Relaxed structures: LaSc2Ni

Films of LaSc2Ni with (110) faces were cut to different thicknesses. Each has the bulk's composition, and bare surfaces. Indices refer to the conventional cell of the ordered crystal (P4/mmm). The in-plane lattice was held at the bulk's, and all atoms relaxed.

The (110) surface of LaSc2Ni (P4/mmm), 4.6 Å film, relaxed in r2SCAN:
8
Lattice="8.5915 0 0 0 4.6131 0 0 0 15.288" pbc="T T F"
Sc 2.766 0 6.53
Sc 5.825 0 6.53
La 0 2.307 6.626
Ni 4.296 2.307 6.848
Ni 4.296 0 8.44
La 0 0 8.662
Sc 2.766 2.307 8.758
Sc 5.825 2.307 8.758

The (110) surface of LaSc2Ni (P4/mmm), 4.6 Å film, relaxed in PBEsol:
8
Lattice="8.3192 0 0 0 4.5732 0 0 0 15.288" pbc="T T F"
Sc 2.65 0 6.518
Sc 5.669 0 6.518
La 0 2.287 6.665
Ni 4.16 2.287 6.86
Ni 4.16 0 8.428
La 0 0 8.623
Sc 2.65 2.287 8.77
Sc 5.669 2.287 8.77

The (110) surface of LaSc2Ni (P4/mmm), 6.9 Å film, relaxed in r2SCAN:
12
Lattice="8.5915 0 0 0 4.6131 0 0 0 17.5759" pbc="T T F"
La 0 2.307 6.271
Sc 2.821 0 6.596
Sc 5.771 0 6.596
Ni 4.296 2.307 6.789
La 0 0 8.788
Ni 4.296 0 8.788
Sc 2.736 2.307 8.788
Sc 5.856 2.307 8.788
Ni 4.296 2.307 10.787
Sc 2.821 0 10.98
Sc 5.771 0 10.98
La 0 2.307 11.305

The (110) surface of LaSc2Ni (P4/mmm), 6.9 Å film, relaxed in PBEsol:
12
Lattice="8.3192 0 0 0 4.5732 0 0 0 17.5759" pbc="T T F"
La 0 2.287 6.243
Sc 2.682 0 6.633
Sc 5.637 0 6.633
Ni 4.16 2.287 6.813
La 0 0 8.788
Ni 4.16 0 8.788
Sc 2.583 2.287 8.788
Sc 5.737 2.287 8.788
Ni 4.16 2.287 10.763
Sc 2.682 0 10.943
Sc 5.637 0 10.943
La 0 2.287 11.333

The (110) surface of LaSc2Ni (P4/mmm), 9.2 Å film, relaxed in r2SCAN:
16
Lattice="8.5915 0 0 0 4.6131 0 0 0 19.8639" pbc="T T F"
La 0 2.307 6.397
Sc 2.819 0 6.57
Sc 5.772 0 6.57
Ni 4.296 2.307 6.85
La 0 0 8.386
Ni 4.296 0 8.712
Sc 2.766 2.307 8.82
Sc 5.826 2.307 8.82
Sc 2.766 0 11.044
Sc 5.826 0 11.044
Ni 4.296 2.307 11.152
La 0 2.307 11.478
Ni 4.296 0 13.014
Sc 2.819 2.307 13.294
Sc 5.772 2.307 13.294
La 0 0 13.467

The (110) surface of LaSc2Ni (P4/mmm), 9.2 Å film, relaxed in PBEsol:
16
Lattice="8.3192 0 0 0 4.5732 0 0 0 19.8639" pbc="T T F"
La 0 2.287 6.484
Sc 2.692 0 6.59
Sc 5.627 0 6.59
Ni 4.16 2.287 6.863
La 0 0 8.489
Ni 4.16 0 8.705
Sc 2.642 2.287 8.832
Sc 5.677 2.287 8.832
Sc 2.642 0 11.032
Sc 5.677 0 11.032
Ni 4.16 2.287 11.159
La 0 2.287 11.375
Ni 4.16 0 13.001
Sc 2.692 2.287 13.274
Sc 5.627 2.287 13.274
La 0 0 13.38

The (110) surface of LaSc2Ni (P4/mmm), 11.4 Å film, relaxed in r2SCAN:
20
Lattice="8.5915 0 0 0 4.6131 0 0 0 22.1519" pbc="T T F"
La 0 2.307 6.425
Sc 2.823 0 6.559
Sc 5.768 0 6.559
Ni 4.296 2.307 6.823
La 0 0 8.541
Ni 4.296 0 8.705
Sc 2.777 2.307 8.82
Sc 5.814 2.307 8.82
Sc 2.826 0 11.076
Sc 5.765 0 11.076
La 0 2.307 11.076
Ni 4.296 2.307 11.076
Sc 2.777 2.307 13.332
Sc 5.814 2.307 13.332
Ni 4.296 0 13.447
La 0 0 13.611
Ni 4.296 2.307 15.328
Sc 2.823 0 15.593
Sc 5.768 0 15.593
La 0 2.307 15.727

The (110) surface of LaSc2Ni (P4/mmm), 11.4 Å film, relaxed in PBEsol:
20
Lattice="8.3192 0 0 0 4.5732 0 0 0 22.1519" pbc="T T F"
La 0 2.287 6.506
Sc 2.699 0 6.584
Sc 5.62 0 6.584
Ni 4.16 2.287 6.845
La 0 0 8.61
Ni 4.16 0 8.72
Sc 2.657 2.287 8.837
Sc 5.662 2.287 8.837
Sc 2.702 0 11.076
Sc 5.617 0 11.076
La 0 2.287 11.076
Ni 4.16 2.287 11.076
Sc 2.657 2.287 13.315
Sc 5.662 2.287 13.315
Ni 4.16 0 13.432
La 0 0 13.541
Ni 4.16 2.287 15.306
Sc 2.699 0 15.568
Sc 5.62 0 15.568
La 0 2.287 15.646
